Relaxed structures: VS2

Biaxial strain was applied to a sheet of VS2 in its plane. Positive strain is tensile. Only the atoms relaxed in the strained cells.

A sheet of VS2, relaxed in PBEsol (GPAW):
3
Lattice="3.1258 0 0 -1.5629 2.707 0 0 0 15.9307" pbc="T T F"
S 1.563 0.902 6.49
V 0 0 7.965
S 0 1.805 9.441

A sheet of VS2, relaxed in r2SCAN (VASP):
3
Lattice="3.1957 0 0 -1.5979 2.7676 0 0 0 15.9307" pbc="T T F"
S 1.598 0.923 6.517
V 0 0 7.965
S 0 1.845 9.413

A sheet of VS2, +0.8% biaxial strain in its plane, relaxed in PBEsol (GPAW):
3
Lattice="3.1508 0 0 -1.5754 2.7287 0 0 0 15.9307" pbc="T T F"
S 1.575 0.91 6.5
V 0 0 7.965
S 0 1.819 9.431

A sheet of VS2, +0.8% biaxial strain in its plane, relaxed in LDA (VASP):
3
Lattice="3.114 0 0 -1.557 2.6968 0 0 0 15.9307" pbc="T T F"
S 1.557 0.899 6.508
V 0 0 7.965
S 0 1.798 9.422

A sheet of VS2, +0.8% biaxial strain in its plane, relaxed in r2SCAN (VASP):
3
Lattice="3.221 0 0 -1.6105 2.7895 0 0 0 15.9307" pbc="T T F"
S 1.61 0.93 6.526
V 0 0 7.965
S 0 1.86 9.404

A sheet of VS2, +1.6% biaxial strain in its plane, relaxed in PBEsol (GPAW):
3
Lattice="3.1758 0 0 -1.5879 2.7504 0 0 0 15.9307" pbc="T T F"
S 1.588 0.917 6.509
V 0 0 7.965
S 0 1.834 9.421

A sheet of VS2, +1.6% biaxial strain in its plane, relaxed in LDA (VASP):
3
Lattice="3.1387 0 0 -1.5694 2.7182 0 0 0 15.9307" pbc="T T F"
S 1.569 0.906 6.518
V 0 0 7.965
S 0 1.812 9.413

A sheet of VS2, +1.6% biaxial strain in its plane, relaxed in r2SCAN (VASP):
3
Lattice="3.2465 0 0 -1.6233 2.8116 0 0 0 15.9307" pbc="T T F"
S 1.623 0.937 6.536
V 0 0 7.965
S 0 1.874 9.395

A sheet of VS2, +2.4% biaxial strain in its plane, spin-polarized, relaxed in PBEsol (GPAW):
3
Lattice="3.2009 0 0 -1.6004 2.772 0 0 0 15.9307" pbc="T T F"
S 1.6 0.924 6.518
V 0 0 7.965
S 0 1.848 9.413

A sheet of VS2, +2.4% biaxial strain in its plane, spin-polarized, relaxed in LDA (VASP):
3
Lattice="3.1634 0 0 -1.5817 2.7396 0 0 0 15.9307" pbc="T T F"
S 1.582 0.913 6.528
V 0 0 7.965
S 0 1.826 9.403

A sheet of VS2, +2.4% biaxial strain in its plane, spin-polarized, relaxed in r2SCAN (VASP) (doubtful):
3
Lattice="3.2721 0 0 -1.6361 2.8337 0 0 0 15.9307" pbc="T T F"
S 1.636 0.945 6.543
V 0 0 7.965
S 0 1.889 9.388
